Tetragonal Cd4BeS5 from first principles

Cd4BeS5 was built from Cd4ZnS5 (I-4m2; itself made from CdS by substitution) by replacing Zn by Be.

Method
We optimised the atoms and lattice with plane-wave PBEsol in VASP, keeping the symmetry. We then ran the hybrid HSE06 (VASP) on the result. For comparison we relaxed it with the machine-learned potential PET-MAD-S 1.6+D3(BJ) and r2SCAN (VASP).

Computing times, on virtual CPUs of a shared AMD EPYC server
Method | k-points | One run
PBEsol (VASP) | 7×7×7 | 1.8 min on 1 CPU
r2SCAN (VASP) | 7×7×7 | 2.7 min on 4 CPUs
HSE06 (VASP) | 4×4×4 | 7.3 min on 16 CPUs
DD-RSH-CAM (VASP) | 4×4×4 | 8.9 min on 16 CPUs
PET-MAD-S 1.6+D3(BJ) | n/a | under 1 s on 1 CPU
One run is the wall time to compute the 10-atom cell from scratch, at fixed geometry with those k-points, plus any analysis of its bands, orbitals and charges, which differs between methods. One run of DD-RSH-CAM (VASP) leaves out the run for its permittivity.

The formation energy's elemental references include the S8 molecule.

Structure
The crystal is tetragonal, I-4m2 (No. 119), with a = 3.927 Å, c = 28.994 Å. Its sites are S 2c (0, 1/2, 1/4), 4f (1/2, 0, 0.1426), 4f (0, 1/2, 0.0348); Be 2b (0, 0, 1/2); Cd 4e (0, 0, 0.0889), 4e (0, 0, 0.3037). Be has 4 S at 2.21 Å; Cd has 4 S at 2.51 Å.

Stability
At 0 K, PBEsol finds no imaginary vibration at the zone centre.

Properties
Property | PBEsol | HSE06 | PET-MAD-S 1.6+D3(BJ) | r2SCAN
Band gap (eV) | 1.30 | 2.48 | n/a | 1.81
Formation energy (eV/atom) | −0.654 | n/a | −0.886 | n/a
Volume per atom (Å³) | 22.36 | n/a | 22.43 | 22.92
Bulk modulus (GPa) | 67 | n/a | 68 | 66
Harmonic-mean electron mass (m_e) | 0.161 | n/a | n/a | 0.195
Harmonic-mean hole mass (m_e) | 0.34 | n/a | n/a | 0.40
Shear modulus (GPa) | 21 | n/a | 21 | 21
Debye temperature from elasticity (K) | 256 | n/a | 252 | 256

In PBEsol the gap is direct; the valence edge is mainly S p; the conduction edge is mainly S s and Cd s.